Relaxed structures: Sc5InN6

One point defect at a time was put into Sc5InN6: N vacancy (next to 6 Sc); Sc vacancy (site 3 of 3); N interstitial. The perfect cell has 24 atoms. Its lattice was held, and the atoms relaxed.

A neutral N vacancy (next to 6 Sc) in Sc5InN6 (C2/m), 24-atom cell, relaxed in PBE (VASP):
23
Lattice="1.1945 3.5147 -5.261 2.4184 -2.8163 -5.261 -7.8817 -3.1655 0" pbc="T T T"
Sc -4.271 -2.481 -10.488
N -3.59 -2.326 -8.333
In -5.458 -1.064 -7.886
N 1.12 0.214 -7.43
Sc 0.04 -1.682 -7.029
N -1.237 -3.523 -6.575
Sc -3.083 -2.287 -6.117
N -4.23 -4.106 -5.635
N -4.847 -0.934 -5.647
Sc 1.776 0.355 -5.264
N 0.572 -1.518 -4.889
N -0.03 1.623 -4.891
Sc -0.64 -3.406 -4.411
Sc -1.198 -0.233 -4.33
N -2.422 -2.109 -3.952
N -3.031 1.055 -3.952
Sc -3.651 -3.984 -3.569
Sc -4.215 -0.817 -3.507
N -5.394 -2.696 -3.064
In -7.276 -1.398 -2.647
N -0.685 -0.13 -2.184
Sc -1.786 -1.94 -1.773
Sc -4.91 -2.54 -0.859

A neutral N interstitial in Sc5InN6 (C2/m), 24-atom cell, spin-polarized, relaxed in PBE (VASP):
25
Lattice="1.1945 3.5147 -5.261 2.4184 -2.8163 -5.261 -7.8817 -3.1655 0" pbc="T T T"
N -0.593 -1.704 -9.207
N -3.517 -2.229 -8.27
In 2.402 2.084 -7.884
In -4.729 -4.287 -7.553
N 1.077 0.291 -7.376
Sc -0.001 -1.578 -7.029
N -1.278 -3.466 -6.575
N -1.879 -0.312 -6.562
Sc -3.024 -2.157 -6.124
Sc -3.595 0.962 -6.087
N -4.887 -0.875 -5.613
N -4.244 -4.026 -5.519
Sc -5.456 -5.888 -5.241
Sc -6.076 -2.773 -5.233
N -0.153 1.484 -5.157
N 0.573 -1.442 -4.899
Sc -0.657 -3.315 -4.423
Sc -1.267 -0.242 -4.385
N 0.099 2.259 -4.127
N -2.421 -2.038 -3.977
Sc -3.644 -3.946 -3.457
Sc -4.282 -0.751 -3.479
N -5.384 -2.648 -3.048
N -0.688 -0.086 -2.174
Sc -1.867 -1.957 -1.869
